Orthorhombic Zr2ZnAl from first principles

The starting structure is a calculated one from the Alexandria database (agm003169513).

Structure relaxed by r2SCAN in our DFT code. Also run on that structure: RPA@r2SCAN (VASP). Relaxed separately: the hybrid HSE06 (our DFT code) and PBEsol (our DFT code).

Computing times, on virtual CPUs of a shared AMD EPYC server
Method | k-points | One run
r2SCAN (our DFT code) | 12×9×6 | 43 s on 1 CPU
r2SCAN (GPAW) | 12×9×6 | not given
PBEsol (our DFT code) | 12×9×6 | 19 s on 1 CPU
r2SCAN+D3(BJ)-ATM+SOC (our DFT code) | 12×9×6 | 72 s on 1 CPU
HSE12 (our DFT code) | 10×7×5 | 38 s on 2 CPUs
HSE06 (our DFT code) | 10×7×5 | 37 s on 2 CPUs
RPA@r2SCAN (VASP) | n/a | not given
One run is the wall time to compute the 4-atom cell from scratch, at fixed geometry with those k-points, plus any analysis of its bands, orbitals and charges, which differs between methods. The RPA's time for a cell covers about twenty starts of its program, on the primitive cell and several k-meshes, which count as one run.

The RPA's numerical error is about 5 meV per atom in a crystal with a clear gap and 15 in one without, or at times three times that, so it doesn't resolve smaller differences. The Fermi velocity is from interpolated bands, which at times puts it 10 to 20% too low. HSE06 tends to make a metal's bands too wide and its moments too large, so a GGA is often nearer to measurement. The density of states is a broadened average over interpolated bands, and can be 20% or more from the value at the Fermi level itself.

The crystal is orthorhombic (Pmmm). Its primitive cell in extended XYZ format, in Å:
4
Lattice="3.0346 0 0 0 4.0161 0 0 0 6.165" pbc="T T T"
Al 1.517 2.008 3.082
Zn 1.517 2.008 0
Zr 0 0 1.524
Zr 0 0 4.64

Property | r2SCAN | HSE06 | PBEsol | RPA@r2SCAN
Formation energy (eV/atom) | −0.387 | −0.371 | −0.369 | −0.362
Volume per atom (Å³) | 18.78 | 18.87 | 18.26 | n/a
Bulk modulus (GPa) | 107 | 106 | 110 | n/a
Density of states at E_F (states/eV per atom) | 0.68 | 0.55 | 0.70 | n/a
Shear modulus (GPa) | 43 | n/a | 45 | n/a
Debye temperature from elasticity (K) | 333 | n/a | 338 | n/a
Highest phonon at Γ (cm⁻¹) | n/a | 279 | 294 | n/a
Mean Fermi velocity (10⁵ m/s) | 3.4 | 3.7 | 3.6 | n/a

It has no band gap in r2SCAN, and the states at the Fermi level are mainly Zr d. It has none in HSE12 or HSE06 either.

At 0 K, PBEsol finds no imaginary vibration at the zone centre, though the machine-learned potential MACE-MPA-0 finds a vibration that is very soft or unstable.